Relaxed structures: BaMn2Sb2

In BaMn2Sb2, every Sb atom was replaced by P, As or Bi. Each began in the structure of BaMn2Sb2, and the atoms and the lattice relaxed within its symmetry.

BaMn2As2 (I4/mmm), spin-polarized, not the ground state, relaxed in PBEsol (VASP):
{"group": "I4/mmm", "cell": {"a": 3.833, "c": 13.237}, "sites": [["As", "4e", 0, 0, 0.3558], ["Ba", "2a", 0, 0, 0], ["Mn", "4d", 0, 0.5, 0.25]]}

BaMn2Bi2 (I4/mmm), held on the lattice of BaMn2Sb2, spin-polarized, relaxed in PBEsol (VASP):
{"group": "I4/mmm", "cell": {"a": 4.441, "c": 12.528}, "sites": [["Ba", "2a", 0, 0, 0], ["Bi", "4e", 0, 0, 0.3703], ["Mn", "4d", 0, 0.5, 0.25]]}
